Relaxed structures: Mg2Cd2S3Se

In Mg2Cd2S3Se, every Mg atom was replaced by Be or Hg. Each began in the structure of Mg2Cd2S3Se, and the atoms and the lattice relaxed within its symmetry.

Mg2Cd2S3Se (P3m1), relaxed in r2SCAN (our DFT code):
{"group": "P3m1", "cell": {"a": 4.134, "c": 13.441}, "sites": [["Cd", "1c", "2/3", "1/3", 0.0103], ["Cd", "1c", "2/3", "1/3", 0.4985], ["Mg", "1a", 0, 0, 0.2514], ["Mg", "1a", 0, 0, 0.7399], ["S", "1a", 0, 0, 0.4341], ["S", "1c", "2/3", "1/3", 0.1996], ["S", "1c", "2/3", "1/3", 0.6883], ["Se", "1a", 0, 0, 0.932]]}

Mg2Cd2S3Se (P3m1), relaxed in PBEsol (our DFT code):
{"group": "P3m1", "cell": {"a": 4.118, "c": 13.325}, "sites": [["Cd", "1c", "2/3", "1/3", 0.0104], ["Cd", "1c", "2/3", "1/3", 0.4981], ["Mg", "1a", 0, 0, 0.251], ["Mg", "1a", 0, 0, 0.7391], ["S", "1a", 0, 0, 0.4352], ["S", "1c", "2/3", "1/3", 0.1994], ["S", "1c", "2/3", "1/3", 0.6878], ["Se", "1a", 0, 0, 0.9329]]}

Mg2Cd2S3Se (P3m1), relaxed in WC (GPAW):
{"group": "P3m1", "cell": {"a": 4.116, "c": 13.314}, "sites": [["Cd", "1c", "2/3", "1/3", 0.0104], ["Cd", "1c", "2/3", "1/3", 0.4981], ["Mg", "1a", 0, 0, 0.2509], ["Mg", "1a", 0, 0, 0.739], ["S", "1a", 0, 0, 0.4353], ["S", "1c", "2/3", "1/3", 0.1994], ["S", "1c", "2/3", "1/3", 0.6878], ["Se", "1a", 0, 0, 0.933]]}

Be2Cd2S3Se (P3m1), relaxed in PBEsol (our DFT code):
{"group": "P3m1", "cell": {"a": 3.756, "c": 12.925}, "sites": [["Be", "1a", 0, 0, 0.2553], ["Be", "1a", 0, 0, 0.7434], ["Cd", "1c", "2/3", "1/3", 0.017], ["Cd", "1c", "2/3", "1/3", 0.5054], ["S", "1a", 0, 0, 0.4148], ["S", "1c", "2/3", "1/3", 0.208], ["S", "1c", "2/3", "1/3", 0.6973], ["Se", "1a", 0, 0, 0.9128]]}

Be2Cd2S3Se (P3m1), relaxed in WC (GPAW):
{"group": "P3m1", "cell": {"a": 3.76, "c": 12.93}, "sites": [["Be", "1a", 0, 0, 0.2552], ["Be", "1a", 0, 0, 0.7432], ["Cd", "1c", "2/3", "1/3", 0.0171], ["Cd", "1c", "2/3", "1/3", 0.5054], ["S", "1a", 0, 0, 0.4151], ["S", "1c", "2/3", "1/3", 0.2078], ["S", "1c", "2/3", "1/3", 0.6971], ["Se", "1a", 0, 0, 0.9131]]}

Hg2Cd2S3Se (P3m1), relaxed in r2SCAN (our DFT code):
{"group": "P3m1", "cell": {"a": 4.225, "c": 13.753}, "sites": [["Cd", "1c", "2/3", "1/3", 0.0074], ["Cd", "1c", "2/3", "1/3", 0.4968], ["Hg", "1a", 0, 0, 0.2533], ["Hg", "1a", 0, 0, 0.7429], ["S", "1a", 0, 0, 0.4404], ["S", "1c", "2/3", "1/3", 0.1929], ["S", "1c", "2/3", "1/3", 0.6827], ["Se", "1a", 0, 0, 0.9375]]}

Hg2Cd2S3Se (P3m1), relaxed in PBEsol (our DFT code):
{"group": "P3m1", "cell": {"a": 4.186, "c": 13.638}, "sites": [["Cd", "1c", "2/3", "1/3", 0.008], ["Cd", "1c", "2/3", "1/3", 0.4969], ["Hg", "1a", 0, 0, 0.2532], ["Hg", "1a", 0, 0, 0.7424], ["S", "1a", 0, 0, 0.4403], ["S", "1c", "2/3", "1/3", 0.1931], ["S", "1c", "2/3", "1/3", 0.6829], ["Se", "1a", 0, 0, 0.9372]]}

Hg2Cd2S3Se (P3m1), relaxed in WC (GPAW):
{"group": "P3m1", "cell": {"a": 4.193, "c": 13.657}, "sites": [["Cd", "1c", "2/3", "1/3", 0.0078], ["Cd", "1c", "2/3", "1/3", 0.4968], ["Hg", "1a", 0, 0, 0.2533], ["Hg", "1a", 0, 0, 0.7428], ["S", "1a", 0, 0, 0.4409], ["S", "1c", "2/3", "1/3", 0.1925], ["S", "1c", "2/3", "1/3", 0.6823], ["Se", "1a", 0, 0, 0.9378]]}
